Crystal record: ZrAlCSi (R3m)

ZrAlCSi was modelled from ZrTiCSi (R3m; itself made from ZrTiC2 by substitution) by replacing Ti by Al.

How was it computed?
Structure relaxed by PBE in the program VASP. Relaxed separately: the machine-learned potential SevenNet-l3i5.

Computing times, on virtual CPUs of a shared server
Method | k-points | One run
PBE (VASP) | 12×12×12 | 2.2 min on 1 CPU
r2SCAN (VASP) | 12×12×12 | 6.8 min on 1 CPU
SevenNet-l3i5 | n/a | under 1 s on 1 CPU
One run is the wall time to compute the 4-atom cell from scratch, at fixed geometry with those k-points, plus any analysis of its bands, orbitals and charges, which differs between methods.

A machine-learned potential finds that this structure, once disturbed, distorts and gains at least 69 meV per atom. The density of states is a broadened average over interpolated bands, and can be 20% or more from the value at the Fermi level itself. The formation energy's elemental references include diamond-cubic C. The Fermi velocity is from interpolated bands, which at times puts it 10 to 20% too low.

Where are the atoms?
The crystal is trigonal (R3m). Its primitive cell in extended XYZ format, in Å:
4
Lattice="-3.1975 0 0 1.5988 -2.7691 0 1.5988 0.923 6.6562" pbc="T T T"
C 0 -1.846 1.812
Si 0 0 4.928
Al -1.599 -0.923 2.792
Zr 0 0 0.452

What does the calculation predict?
Property | PBE | SevenNet-l3i5
Formation energy (eV/atom) | −0.266 | −0.307
Volume per atom (Å³) | 14.73 | 14.36
Bulk modulus (GPa) | n/a | 146
Density of states at E_F (states/eV per atom) | 0.41 | n/a
Mean Fermi velocity (10⁵ m/s) | 4.6 | n/a

It has no band gap in PBE, and the states at the Fermi level are mainly Zr d.

What is known of its stability?
At 0 K, SevenNet-l3i5 finds no imaginary vibration in a supercell of 16 atoms.